Relaxed structures: ScPt5Si

In ScPt5Si, every Pt atom was replaced by Ag or Au. Each began in the structure of ScPt5Si, and the atoms and the lattice relaxed within its symmetry.

ScPt5Si (P4/mmm), relaxed in LDA (VASP):
{"group": "P4/mmm", "cell": {"a": 3.915, "c": 6.941}, "sites": [["Pt", "1c", 0.5, 0.5, 0], ["Pt", "4i", 0, 0.5, 0.29], ["Sc", "1a", 0, 0, 0], ["Si", "1d", 0.5, 0.5, 0.5]]}

ScPt5Si (P4/mmm), relaxed in SOGGA (VASP):
{"group": "P4/mmm", "cell": {"a": 3.921, "c": 6.943}, "sites": [["Pt", "1c", 0.5, 0.5, 0], ["Pt", "4i", 0, 0.5, 0.2907], ["Sc", "1a", 0, 0, 0], ["Si", "1d", 0.5, 0.5, 0.5]]}

ScPt5Si (P4/mmm), relaxed in r2SCAN+SOC (our DFT code):
{"group": "P4/mmm", "cell": {"a": 3.946, "c": 7.014}, "sites": [["Pt", "1c", 0.5, 0.5, 0], ["Pt", "4i", 0, 0.5, 0.2916], ["Sc", "1a", 0, 0, 0], ["Si", "1d", 0.5, 0.5, 0.5]]}

ScAg5Si (P4/mmm), relaxed in LDA (VASP):
{"group": "P4/mmm", "cell": {"a": 4.225, "c": 6.758}, "sites": [["Ag", "1c", 0.5, 0.5, 0], ["Ag", "4i", 0, 0.5, 0.2885], ["Sc", "1a", 0, 0, 0], ["Si", "1d", 0.5, 0.5, 0.5]]}

ScAg5Si (P4/mmm), relaxed in SOGGA (VASP):
{"group": "P4/mmm", "cell": {"a": 4.254, "c": 6.8}, "sites": [["Ag", "1c", 0.5, 0.5, 0], ["Ag", "4i", 0, 0.5, 0.2899], ["Sc", "1a", 0, 0, 0], ["Si", "1d", 0.5, 0.5, 0.5]]}

ScAg5Si (P4/mmm), relaxed in r2SCAN+SOC (our DFT code):
{"group": "P4/mmm", "cell": {"a": 4.315, "c": 6.906}, "sites": [["Ag", "1c", 0.5, 0.5, 0], ["Ag", "4i", 0, 0.5, 0.2898], ["Sc", "1a", 0, 0, 0], ["Si", "1d", 0.5, 0.5, 0.5]]}

ScAu5Si (P4/mmm), relaxed in PBEsol (our DFT code):
{"group": "P4/mmm", "cell": {"a": 4.238, "c": 6.865}, "sites": [["Au", "1c", 0.5, 0.5, 0], ["Au", "4i", 0, 0.5, 0.2887], ["Sc", "1a", 0, 0, 0], ["Si", "1d", 0.5, 0.5, 0.5]]}

ScAu5Si (P4/mmm), relaxed in LDA (VASP):
{"group": "P4/mmm", "cell": {"a": 4.209, "c": 6.819}, "sites": [["Au", "1c", 0.5, 0.5, 0], ["Au", "4i", 0, 0.5, 0.2879], ["Sc", "1a", 0, 0, 0], ["Si", "1d", 0.5, 0.5, 0.5]]}

ScAu5Si (P4/mmm), relaxed in SOGGA (VASP):
{"group": "P4/mmm", "cell": {"a": 4.22, "c": 6.826}, "sites": [["Au", "1c", 0.5, 0.5, 0], ["Au", "4i", 0, 0.5, 0.2891], ["Sc", "1a", 0, 0, 0], ["Si", "1d", 0.5, 0.5, 0.5]]}

ScAu5Si (P4/mmm), relaxed in r2SCAN+SOC (our DFT code):
{"group": "P4/mmm", "cell": {"a": 4.246, "c": 6.94}, "sites": [["Au", "1c", 0.5, 0.5, 0], ["Au", "4i", 0, 0.5, 0.2893], ["Sc", "1a", 0, 0, 0], ["Si", "1d", 0.5, 0.5, 0.5]]}

ScAg5Si (P4/mmm), held on the lattice of ScPt5Si, relaxed in LDA (VASP):
{"group": "P4/mmm", "cell": {"a": 3.915, "c": 6.941}, "sites": [["Ag", "1c", 0.5, 0.5, 0], ["Ag", "4i", 0, 0.5, 0.288], ["Sc", "1a", 0, 0, 0], ["Si", "1d", 0.5, 0.5, 0.5]]}

ScAg5Si (P4/mmm), held on the lattice of ScPt5Si, relaxed in SOGGA (VASP):
{"group": "P4/mmm", "cell": {"a": 3.921, "c": 6.943}, "sites": [["Ag", "1c", 0.5, 0.5, 0], ["Ag", "4i", 0, 0.5, 0.2894], ["Sc", "1a", 0, 0, 0], ["Si", "1d", 0.5, 0.5, 0.5]]}

ScAg5Si (P4/mmm), held on the lattice of ScPt5Si, relaxed in r2SCAN+SOC (our DFT code):
{"group": "P4/mmm", "cell": {"a": 3.946, "c": 7.014}, "sites": [["Ag", "1c", 0.5, 0.5, 0], ["Ag", "4i", 0, 0.5, 0.2895], ["Sc", "1a", 0, 0, 0], ["Si", "1d", 0.5, 0.5, 0.5]]}
